Relaxed structures: Mg2Zn3O5

In Mg2Zn3O5, every Mg atom was replaced by Cu, Cd or Sn. Each began in the structure of Mg2Zn3O5, and the atoms and the lattice relaxed within its symmetry.

Cd2Zn3O5 (R3m), relaxed in PBE (Quantum ESPRESSO):
{"group": "R3m", "cell": {"a": 3.381, "c": 42.507}, "sites": [["Cd", "3a", 0, 0, 0.2026], ["Cd", "3a", 0, 0, 0.4], ["O", "3a", 0, 0, 0.0437], ["O", "3a", 0, 0, 0.2549], ["O", "3a", 0, 0, 0.4523], ["O", "3a", 0, 0, 0.6496], ["O", "3a", 0, 0, 0.8464], ["Zn", "3a", 0, 0, 0.6029], ["Zn", "3a", 0, 0, 0.8002], ["Zn", "3a", 0, 0, 0.9975]]}

Cd2Zn3O5 (R3m), held on the lattice of Mg2Zn3O5, relaxed in PBE (Quantum ESPRESSO) (doubtful):
{"group": "R3m", "cell": {"a": 3.272, "c": 39.843}, "sites": [["Cd", "3a", 0, 0, 0.6], ["Cd", "3a", 0, 0, 0.797], ["O", "3a", 0, 0, 0.1536], ["O", "3a", 0, 0, 0.3497], ["O", "3a", 0, 0, 0.5466], ["O", "3a", 0, 0, 0.7436], ["O", "3a", 0, 0, 0.9565], ["Zn", "3a", 0, 0, 0.004], ["Zn", "3a", 0, 0, 0.2011], ["Zn", "3a", 0, 0, 0.3979]]}
